Relaxed structures: Ti3Ni4Ge2Si2

One point defect at a time was put into Ti3Ni4Ge2Si2: Si vacancy; H interstitial. The perfect cell has 33 atoms. Its lattice was held, and the atoms relaxed.

Ti3Ni4Ge2Si2 (C2/m), relaxed in r2SCAN:
{"group": "C2/m", "cell": {"a": 7.352, "b": 12.279, "c": 3.729, "beta": 120.48}, "sites": [["Ge", "4i", 0.2005, 0.5, 0.2002], ["Ni", "8j", 0.1998, 0.1816, 0.6996], ["Si", "4g", 0, 0.2137, 0], ["Ti", "2a", 0, 0, 0], ["Ti", "4h", 0, 0.3735, 0.5]]}

Ti3Ni4Ge2Si2 (C2/m), relaxed in PBEsol:
{"group": "C2/m", "cell": {"a": 7.32, "b": 12.237, "c": 3.712, "beta": 120.47}, "sites": [["Ge", "4i", 0.201, 0.5, 0.2006], ["Ni", "8j", 0.1995, 0.1812, 0.6993], ["Si", "4g", 0, 0.2141, 0], ["Ti", "2a", 0, 0, 0], ["Ti", "4h", 0, 0.3742, 0.5]]}

Ti3Ni4Ge2Si2 (C2/m), relaxed in r2SCAN+rVV10:
{"group": "C2/m", "cell": {"a": 7.332, "b": 12.249, "c": 3.72, "beta": 120.49}, "sites": [["Ge", "4i", 0.2006, 0.5, 0.2002], ["Ni", "8j", 0.1998, 0.1815, 0.6996], ["Si", "4g", 0, 0.2136, 0], ["Ti", "2a", 0, 0, 0], ["Ti", "4h", 0, 0.3736, 0.5]]}

A neutral Si vacancy in Ti3Ni4Ge2Si2 (C2/m), 33-atom cell, relaxed in r2SCAN:
32
Lattice="-1.8644 -3.1679 6.1396 1.8644 3.1679 6.1396 -7.4578 6.3357 0" pbc="T T T"
Ti -3.716 3.195 1.513
Ni -1.799 1.294 2.204
Ni -5.602 5.059 2.173
Si -7.426 6.341 2.598
Si -5.587 3.138 3.484
Si -1.864 3.168 3.536
Ni -3.725 1.808 3.733
Ni 0.027 1.922 3.858
Ni -7.426 4.424 3.889
Ni -3.756 4.414 3.858
Ti -1.923 -0.016 4.469
Ti -5.593 6.336 4.556
Ge -3.817 -1.309 6.058
Ge -3.641 1.309 6.058
Ge -0.111 1.343 6.084
Ti -5.582 3.167 6.103
Ge -3.618 4.993 6.084
Ge -7.458 5.103 6.094
Ge -3.729 7.568 6.094
Ti -1.877 -0.027 7.653
Ti -5.593 6.336 7.653
Ti -1.864 3.168 7.789
Ni -3.794 1.874 8.343
Ni 0.075 1.907 8.335
Ni -7.449 4.444 8.313
Ni -3.803 4.429 8.335
Si -5.625 3.163 8.737
Si -0.006 0.03 9.623
Ni -1.868 1.36 9.872
Ni -5.625 5.08 10.029
Ti -3.671 3.184 10.608
Ti -0.011 0.001 12.243

A neutral Si vacancy in Ti3Ni4Ge2Si2 (C2/m), 33-atom cell, relaxed in PBEsol (doubtful: a reported test of magnetic order or of stability may not show what is said of it):
32
Lattice="-1.8559 -3.1549 6.1186 1.8559 3.1549 6.1186 -7.4235 6.3097 0" pbc="T T T"
Ti -3.693 3.185 1.507
Ni -1.8 1.283 2.201
Ni -5.577 5.039 2.167
Si -7.391 6.318 2.6
Si -5.561 3.118 3.468
Si -1.856 3.155 3.544
Ni -3.71 1.786 3.717
Ni 0.031 1.92 3.849
Ni -3.743 4.39 3.849
Ni -7.39 4.404 3.883
Ti -1.917 -0.024 4.461
Ti -5.568 6.31 4.559
Ge -3.807 -1.315 6.036
Ge -3.617 1.315 6.036
Ge -0.121 1.347 6.063
Ti -5.559 3.156 6.089
Ge -3.591 4.963 6.063
Ge -7.429 5.082 6.077
Ge -3.706 7.537 6.077
Ti -1.875 -0.03 7.626
Ti -5.568 6.31 7.618
Ti -1.856 3.155 7.661
Ni -3.768 1.872 8.32
Ni 0.072 1.909 8.305
Ni -7.414 4.425 8.286
Ni -3.784 4.401 8.305
Si -5.6 3.147 8.719
Si -0.006 0.036 9.587
Ni -1.858 1.369 9.835
Ni -5.602 5.061 10.001
Ti -3.651 3.179 10.58
Ti -0.009 -0.001 12.207

A neutral Si vacancy in Ti3Ni4Ge2Si2 (C2/m), 33-atom cell, relaxed in r2SCAN+rVV10:
32
Lattice="-1.8599 -3.159 6.1247 1.8599 3.159 6.1247 -7.4396 6.318 0" pbc="T T T"
Ti -3.704 3.188 1.512
Ni -1.799 1.289 2.201
Ni -5.588 5.045 2.169
Si -7.409 6.323 2.591
Si -5.573 3.127 3.476
Si -1.86 3.159 3.536
Ni -3.716 1.801 3.726
Ni 0.028 1.916 3.851
Ni -7.408 4.412 3.881
Ni -3.748 4.402 3.851
Ti -1.92 -0.018 4.459
Ti -5.58 6.318 4.547
Ge -3.81 -1.308 6.044
Ge -3.63 1.308 6.044
Ge -0.113 1.34 6.07
Ti -5.567 3.159 6.089
Ge -3.607 4.978 6.07
Ge -7.442 5.088 6.08
Ge -3.718 7.548 6.08
Ti -1.875 -0.029 7.637
Ti -5.58 6.318 7.634
Ti -1.86 3.159 7.726
Ni -3.781 1.87 8.325
Ni 0.07 1.904 8.315
Ni -7.431 4.432 8.293
Ni -3.79 4.414 8.315
Si -5.61 3.154 8.716
Si -0.007 0.032 9.601
Ni -1.864 1.358 9.851
Ni -5.612 5.065 10.006
Ti -3.659 3.177 10.583
Ti -0.013 0 12.214

A neutral H interstitial in Ti3Ni4Ge2Si2 (C2/m), 33-atom cell, relaxed in r2SCAN:
34
Lattice="-1.8644 -3.1679 6.1396 1.8644 3.1679 6.1396 -7.4578 6.3357 0" pbc="T T T"
Ti -3.803 3.181 1.567
Ni -1.927 1.26 2.221
Ni -5.651 5.072 2.232
Si -0.056 0.005 2.622
Si -5.645 3.16 3.519
Si -1.922 3.16 3.509
Ni -3.782 1.899 3.917
Ni -0.054 1.902 3.913
Ni -7.505 4.437 3.921
Ni -3.783 4.429 3.917
Ti -1.916 -0.015 4.593
Ti -5.632 6.357 4.572
Ge -3.927 -1.295 6.14
H -1.916 -1.175 6.14
Ge -3.778 1.237 6.14
Ge -0.051 1.263 6.14
Ti -5.613 3.133 6.14
Ti -1.952 3.135 6.14
Ti 1.804 3.204 6.14
Ge -7.373 5.056 6.14
Ge -3.788 5.074 6.14
Ge -3.786 7.609 6.14
Ti -1.916 -0.015 7.686
Ti -5.632 6.357 7.707
Ni -3.782 1.899 8.362
Ni -0.054 1.902 8.366
Ni -7.505 4.437 8.358
Ni -3.783 4.429 8.362
Si -5.645 3.16 8.76
Si -1.922 3.16 8.77
Si -0.056 0.005 9.657
Ni -5.651 5.072 10.047
Ni -1.927 1.26 10.058
Ti -3.803 3.181 10.713

A neutral H interstitial in Ti3Ni4Ge2Si2 (C2/m), 33-atom cell, relaxed in PBEsol:
34
Lattice="-1.8559 -3.1549 6.1186 1.8559 3.1549 6.1186 -7.4235 6.3097 0" pbc="T T T"
Ti -3.786 3.168 1.55
Ni -1.918 1.253 2.212
Ni -5.624 5.054 2.222
Si -0.056 0.004 2.619
Si -5.619 3.148 3.502
Si -1.913 3.148 3.492
Ni -3.765 1.894 3.908
Ni -0.054 1.896 3.903
Ni -7.472 4.417 3.91
Ni -3.765 4.409 3.906
Ti -1.907 -0.014 4.589
Ti -5.605 6.332 4.568
Ge -3.91 -1.295 6.119
H -1.909 -1.179 6.119
Ge -3.763 1.234 6.119
Ge -0.05 1.263 6.119
Ti -5.585 3.12 6.119
Ti -1.948 3.117 6.119
Ti 1.798 3.187 6.119
Ge -7.338 5.032 6.119
Ge -3.77 5.05 6.119
Ge -3.768 7.584 6.119
Ti -1.907 -0.014 7.648
Ti -5.605 6.332 7.669
Ni -3.765 1.894 8.33
Ni -0.054 1.896 8.334
Ni -7.472 4.417 8.327
Ni -3.765 4.409 8.331
Si -5.619 3.148 8.735
Si -1.913 3.148 8.745
Si -0.056 0.004 9.618
Ni -1.918 1.253 10.025
Ni -5.624 5.054 10.016
Ti -3.786 3.168 10.688

A neutral H interstitial in Ti3Ni4Ge2Si2 (C2/m), 33-atom cell, relaxed in r2SCAN+rVV10:
34
Lattice="-1.8599 -3.159 6.1247 1.8599 3.159 6.1247 -7.4396 6.318 0" pbc="T T T"
Ti -3.794 3.171 1.561
Ni -1.923 1.256 2.215
Ni -5.637 5.058 2.226
Si -0.056 0.005 2.615
Si -5.631 3.151 3.512
Si -1.918 3.151 3.502
Ni -3.773 1.893 3.909
Ni -0.054 1.897 3.905
Ni -7.487 4.424 3.912
Ni -3.774 4.417 3.909
Ti -1.911 -0.015 4.582
Ti -5.618 6.34 4.563
Ge -3.917 -1.292 6.125
H -1.911 -1.172 6.125
Ge -3.77 1.233 6.125
Ge -0.051 1.26 6.125
Ti -5.599 3.124 6.125
Ti -1.948 3.126 6.125
Ti 1.801 3.195 6.125
Ge -7.355 5.042 6.125
Ge -3.779 5.059 6.125
Ge -3.777 7.589 6.125
Ti -1.911 -0.015 7.667
Ti -5.618 6.34 7.687
Ni -3.773 1.893 8.341
Ni -0.054 1.897 8.345
Ni -7.487 4.424 8.337
Ni -3.774 4.417 8.341
Si -5.631 3.151 8.738
Si -1.918 3.151 8.747
Si -0.056 0.005 9.634
Ni -1.923 1.256 10.034
Ni -5.637 5.058 10.023
Ti -3.794 3.171 10.688
